Relaxed structures: CrB

Shear strain was applied to CrB between [001] and [100]. The strain is the decrease of the right angle between them, in hundredths of a radian. Only the atoms relaxed in the strained cells.

CrB (Cmcm), relaxed in r2SCAN+rVV10:
{"group": "Cmcm", "cell": {"a": 2.898, "b": 7.784, "c": 2.897}, "sites": [["B", "4c", 0, 0.4348, 0.75], ["Cr", "4c", 0, 0.1454, 0.75]]}

CrB (Cmcm), relaxed in HSE06:
{"group": "Cmcm", "cell": {"a": 2.875, "b": 7.754, "c": 2.888}, "sites": [["B", "4c", 0, 0.4345, 0.25], ["Cr", "4c", 0, 0.1453, 0.25]]}

CrB (Cmcm), +1.5% shear strain between [001] and [100], relaxed in r2SCAN:
{"group": "C2/c", "cell": {"a": 2.904, "b": 7.794, "c": 2.902, "beta": 90.86}, "sites": [["B", "4e", 0, 0.435, 0.75], ["Cr", "4e", 0, 0.1453, 0.75]]}

CrB (Cmcm), +1.5% shear strain between [001] and [100], relaxed in PBEsol:
{"group": "C2/c", "cell": {"a": 2.894, "b": 7.773, "c": 2.894, "beta": 90.86}, "sites": [["B", "4e", 0, 0.4348, 0.25], ["Cr", "4e", 0, 0.1455, 0.25]]}

CrB (Cmcm), +1.5% shear strain between [001] and [100], relaxed in r2SCAN+rVV10:
{"group": "C2/c", "cell": {"a": 2.898, "b": 7.784, "c": 2.897, "beta": 90.86}, "sites": [["B", "4e", 0, 0.4349, 0.75], ["Cr", "4e", 0, 0.1454, 0.75]]}

CrB (Cmcm), +1.5% shear strain between [001] and [100], relaxed in HSE06:
{"group": "C2/c", "cell": {"a": 2.875, "b": 7.754, "c": 2.888, "beta": 90.86}, "sites": [["B", "4e", 0, 0.4345, 0.25], ["Cr", "4e", 0, 0.1453, 0.25]]}

CrB (Cmcm), +3% shear strain between [001] and [100], relaxed in r2SCAN:
{"group": "C2/c", "cell": {"a": 2.904, "b": 7.794, "c": 2.902, "beta": 91.72}, "sites": [["B", "4e", 0, 0.4351, 0.75], ["Cr", "4e", 0, 0.1453, 0.75]]}

CrB (Cmcm), +3% shear strain between [001] and [100], relaxed in PBEsol:
{"group": "C2/c", "cell": {"a": 2.894, "b": 7.773, "c": 2.894, "beta": 91.72}, "sites": [["B", "4e", 0, 0.4349, 0.25], ["Cr", "4e", 0, 0.1455, 0.25]]}

CrB (Cmcm), +3% shear strain between [001] and [100], relaxed in r2SCAN+rVV10:
{"group": "C2/c", "cell": {"a": 2.899, "b": 7.784, "c": 2.898, "beta": 91.72}, "sites": [["B", "4e", 0, 0.4349, 0.75], ["Cr", "4e", 0, 0.1455, 0.75]]}

CrB (Cmcm), +3% shear strain between [001] and [100], relaxed in HSE06:
{"group": "C2/c", "cell": {"a": 2.876, "b": 7.754, "c": 2.888, "beta": 91.72}, "sites": [["B", "4e", 0, 0.4346, 0.25], ["Cr", "4e", 0, 0.1453, 0.25]]}

CrB (Cmcm), +4.5% shear strain between [001] and [100], relaxed in r2SCAN:
{"group": "C2/c", "cell": {"a": 2.905, "b": 7.794, "c": 2.902, "beta": 92.58}, "sites": [["B", "4e", 0, 0.4352, 0.75], ["Cr", "4e", 0, 0.1454, 0.75]]}

CrB (Cmcm), +4.5% shear strain between [001] and [100], relaxed in PBEsol:
{"group": "C2/c", "cell": {"a": 2.894, "b": 7.773, "c": 2.894, "beta": 92.58}, "sites": [["B", "4e", 0, 0.435, 0.25], ["Cr", "4e", 0, 0.1456, 0.25]]}

CrB (Cmcm), +4.5% shear strain between [001] and [100], relaxed in r2SCAN+rVV10:
{"group": "C2/c", "cell": {"a": 2.899, "b": 7.784, "c": 2.898, "beta": 92.58}, "sites": [["B", "4e", 0, 0.4351, 0.75], ["Cr", "4e", 0, 0.1456, 0.75]]}

CrB (Cmcm), +4.5% shear strain between [001] and [100], relaxed in HSE06:
{"group": "C2/c", "cell": {"a": 2.876, "b": 7.754, "c": 2.888, "beta": 92.58}, "sites": [["B", "4e", 0, 0.4347, 0.25], ["Cr", "4e", 0, 0.1454, 0.25]]}
